Relaxed structures: BeAl

Hydrostatic pressure was applied to BeAl. The atoms and the lattice relaxed at each pressure.

BeAl (P-6m2), unstable to distortion according to a learned potential, relaxed in LDA (GPAW):
{"group": "P-6m2", "cell": {"a": 2.692, "c": 3.94}, "sites": [["Al", "1c", "1/3", "2/3", 0], ["Be", "1b", 0, 0, 0.5]]}

BeAl (P-6m2), unstable to distortion according to a learned potential, relaxed in PBE (Quantum ESPRESSO):
{"group": "P-6m2", "cell": {"a": 2.707, "c": 4.039}, "sites": [["Al", "1c", "1/3", "2/3", 0], ["Be", "1b", 0, 0, 0.5]]}

BeAl (P-6m2), unstable to distortion according to a learned potential, relaxed in r2SCAN (VASP):
{"group": "P-6m2", "cell": {"a": 2.682, "c": 4.05}, "sites": [["Al", "1c", "1/3", "2/3", 0], ["Be", "1b", 0, 0, 0.5]]}

BeAl (P-6m2), at 2 GPa, relaxed in LDA (GPAW):
{"group": "P-6m2", "cell": {"a": 2.674, "c": 3.916}, "sites": [["Al", "1c", "1/3", "2/3", 0], ["Be", "1b", 0, 0, 0.5]]}

BeAl (P-6m2), at 2 GPa, relaxed in PBE (Quantum ESPRESSO):
{"group": "P-6m2", "cell": {"a": 2.689, "c": 4.009}, "sites": [["Al", "1c", "1/3", "2/3", 0], ["Be", "1b", 0, 0, 0.5]]}

BeAl (P-6m2), at 2 GPa, relaxed in r2SCAN (VASP):
{"group": "P-6m2", "cell": {"a": 2.666, "c": 4.021}, "sites": [["Al", "1c", "1/3", "2/3", 0], ["Be", "1b", 0, 0, 0.5]]}

BeAl (P-6m2), at 4 GPa, relaxed in LDA (GPAW):
{"group": "P-6m2", "cell": {"a": 2.656, "c": 3.898}, "sites": [["Al", "1c", "1/3", "2/3", 0], ["Be", "1b", 0, 0, 0.5]]}

BeAl (P-6m2), at 4 GPa, relaxed in PBE (Quantum ESPRESSO):
{"group": "P-6m2", "cell": {"a": 2.673, "c": 3.979}, "sites": [["Al", "1c", "1/3", "2/3", 0], ["Be", "1b", 0, 0, 0.5]]}

BeAl (P-6m2), at 4 GPa, relaxed in r2SCAN (VASP):
{"group": "P-6m2", "cell": {"a": 2.65, "c": 3.996}, "sites": [["Al", "1c", "1/3", "2/3", 0], ["Be", "1b", 0, 0, 0.5]]}

BeAl (P-6m2), at 6 GPa, relaxed in LDA (GPAW):
{"group": "P-6m2", "cell": {"a": 2.638, "c": 3.885}, "sites": [["Al", "1c", "1/3", "2/3", 0], ["Be", "1b", 0, 0, 0.5]]}

BeAl (P-6m2), at 6 GPa, relaxed in PBE (Quantum ESPRESSO):
{"group": "P-6m2", "cell": {"a": 2.665, "c": 3.933}, "sites": [["Al", "1c", "1/3", "2/3", 0], ["Be", "1b", 0, 0, 0.5]]}

BeAl (P-6m2), at 6 GPa, relaxed in r2SCAN (VASP):
{"group": "P-6m2", "cell": {"a": 2.635, "c": 3.973}, "sites": [["Al", "1c", "1/3", "2/3", 0], ["Be", "1b", 0, 0, 0.5]]}

BeAl (P-6m2), at 8 GPa, relaxed in LDA (GPAW):
{"group": "P-6m2", "cell": {"a": 2.623, "c": 3.866}, "sites": [["Al", "1c", "1/3", "2/3", 0], ["Be", "1b", 0, 0, 0.5]]}

BeAl (P-6m2), at 8 GPa, relaxed in PBE (Quantum ESPRESSO):
{"group": "P-6m2", "cell": {"a": 2.65, "c": 3.911}, "sites": [["Al", "1c", "1/3", "2/3", 0], ["Be", "1b", 0, 0, 0.5]]}

BeAl (P-6m2), at 8 GPa, relaxed in r2SCAN (VASP):
{"group": "P-6m2", "cell": {"a": 2.622, "c": 3.951}, "sites": [["Al", "1c", "1/3", "2/3", 0], ["Be", "1b", 0, 0, 0.5]]}
